Computed properties of La4PSe3 (Pm-3m)

This crystal was modelled from LaSe (Fm-3m) by replacing 25% of the Se by P in an ordered pattern.

The geometry is from PBEsol (VASP, 450 eV cutoff) under symmetry constraints. Values from the machine-learned potential PET-OMAD-S follow a separate relaxation.

Computing times, on virtual CPUs of a shared Intel Xeon server
Method | k-points | One run
PBEsol (VASP) | 7×7×7 | 2.6 min on 1 CPU
PET-OMAD-S | n/a | under 1 s on 1 CPU
One run is the wall time to compute the 8-atom cell from scratch, at fixed geometry with those k-points, plus any analysis of its bands, orbitals and charges, which differs between methods.

The formation energy's elemental references include orthorhombic P. The thermal expansion is from quasi-harmonic theory to first order, for the perfect crystal. Against 85 measured crystals, PBEsol's mean coefficient was typically 8% off in insulators and 12% in metals, mostly too low, and one time in ten a quarter off or more. The phonons were computed in supercells, with k-meshes of their own and a smearing of 0.3 eV. The learned potential's expansion is only a rough guide: typically 10% off PBEsol's, and at times a third or more. A metal's electrons add a small part, which the learned potential leaves out. The heat capacity is that of harmonic phonons and any free electrons at the static lattice, with the work of expansion. Against 97 measured crystals, PBEsol's heat capacity was typically 1.5% off, and one time in ten 5% or more.

The crystal is cubic (Pm-3m). Its primitive cell in POSCAR format:
La4PSe3
1.0
0 -6.004 0
0 0 6.004
-6.004 0 0
P Se La
1 3 4
Direct
0.5 0.5 0.5
0.5 0 0
0 0.5 0
0 0 0.5
0 0 0
0 0.5 0.5
0.5 0 0.5
0.5 0.5 0

At 0 K, PBEsol finds no imaginary vibration at the zone centre.

Property | PBEsol | PET-OMAD-S
Formation energy (eV/atom) | −1.948 | −1.808
Volume per atom (Å³) | 27.05 | 27.20
Mean linear thermal expansion coefficient at 300 K (10⁻⁶/K) | 10.04 | 11.42
Heat capacity at constant pressure at 300 K (J/(K·mol of atoms)) | 24.7 | 24.5

It has no band gap in PBEsol.